Crystal record: TiNbMoAl2 (P-1)

This crystal was modelled from Ti2MoAl2 (C2/m) by replacing 50% of the Ti by Nb in an ordered pattern.

How was it computed?
Structure relaxed by r2SCAN in the program VASP. Also run on that structure: LDA (GPAW). Relaxed separately: the machine-learned potential PET-OMAD-S.

Computing times, on virtual CPUs of a shared Intel Xeon server
Method | k-points | One run
r2SCAN (VASP) | 7×7×5 | not given
r2SCAN (GPAW) | 7×7×5 | 6.5 min on 8 CPUs
LDA (GPAW) | 7×7×5 | 3.2 min on 6 CPUs
MS2 (VASP) | 7×7×5 | not given
MS-B86bl (VASP) | 7×7×5 | not given
PET-OMAD-S | n/a | under 1 s on 1 CPU
One run is the wall time to compute the 10-atom cell from scratch, at fixed geometry with those k-points, plus any analysis of its bands, orbitals and charges, which differs between methods.

The density of states is a broadened average over interpolated bands, and can be 20% or more from the value at the Fermi level itself.

Where are the atoms?
{"space_group": "P-1 (No. 2)", "abc_angstrom": [5.293, 5.299, 6.906], "angles": [79.87, 67.71, 64.12], "sites": [["Al", "2i", 0.6573, 0.1489, 0.3876], ["Al", "2i", 0.1599, 0.6452, 0.3873], ["Nb", "2i", 0.2709, 0.1186, 0.2171], ["Ti", "2i", 0.2232, 0.3792, 0.793], ["Mo", "1a", 0, 0, 0], ["Mo", "1e", 0.5, 0.5, 0]]}

What does the calculation predict?
Property | r2SCAN | PET-OMAD-S | LDA
Formation energy (eV/atom) | −0.284 | −0.238 | n/a
Volume per atom (Å³) | 16.12 | 15.84 | n/a
Bulk modulus (GPa) | n/a | 142 | n/a
Density of states within 0.4 eV of E_F (states/eV per atom) | 0.69 | n/a | 0.75

It has no band gap in r2SCAN, and the states at the Fermi level are mainly Ti d, Nb d and Mo d.

What is known of its stability?
At 0 K, PET-OMAD-S finds no imaginary vibration in a supercell of 80 atoms.